Relaxed structures: ZnSiN2

One point defect at a time was put into ZnSiN2: N vacancy; Si-on-Zn antisite; Si vacancy. The perfect cell has 28 atoms. Its lattice was held, and the atoms relaxed.

A neutral N vacancy in ZnSiN2 (R-3m), 28-atom cell, spin-polarized, relaxed in PBEsol (VASP):
{"group": "R3", "cell": {"a": 7.463, "c": 14.901}, "sites": [["N", "3a", 0, 0, 0.2314], ["N", "9b", 0.0475, 0.8132, 0.8979], ["N", "9b", 0.0503, 0.8103, 0.4307], ["N", "9b", 0.1438, 0.4259, 0.7625], ["N", "9b", 0.1448, 0.424, 0.2315], ["Si", "3a", 0, 0, 0.4998], ["Si", "9b", 0.0456, 0.8078, 0.1649], ["Si", "9b", 0.1347, 0.4186, 0.5048], ["Zn", "3a", 0, 0, 0.9984], ["Zn", "9b", 0.0379, 0.8304, 0.677], ["Zn", "9b", 0.1467, 0.4273, 0.9991]]}

A neutral Si-on-Zn antisite in ZnSiN2 (R-3m), 28-atom cell, relaxed in PBEsol (VASP):
{"group": "R3", "cell": {"a": 7.463, "c": 14.901}, "sites": [["N", "3a", 0, 0, 0.2292], ["N", "3a", 0, 0, 0.7633], ["N", "9b", 0.05, 0.8114, 0.4279], ["N", "9b", 0.0508, 0.8032, 0.8955], ["N", "9b", 0.1423, 0.4297, 0.2304], ["N", "9b", 0.1448, 0.4332, 0.7593], ["Si", "3a", 0, 0, 0.0169], ["Si", "3a", 0, 0, 0.4948], ["Si", "9b", 0.0513, 0.8088, 0.1648], ["Si", "9b", 0.1467, 0.43, 0.499], ["Zn", "9b", 0.0441, 0.8079, 0.6632], ["Zn", "9b", 0.1449, 0.4288, 0.9954]]}

A neutral Si vacancy in ZnSiN2 (R-3m), 28-atom cell, relaxed in PBEsol (VASP):
{"group": "R-3", "cell": {"a": 7.463, "c": 14.901}, "sites": [["N", "6c", 0, 0, 0.2347], ["N", "18f", 0.0411, 0.8072, 0.9], ["N", "18f", 0.0519, 0.7852, 0.4248], ["Si", "18f", 0.05, 0.8053, 0.1671], ["Zn", "3a", 0, 0, 0], ["Zn", "18f", 0.05, 0.8222, 0.66]]}
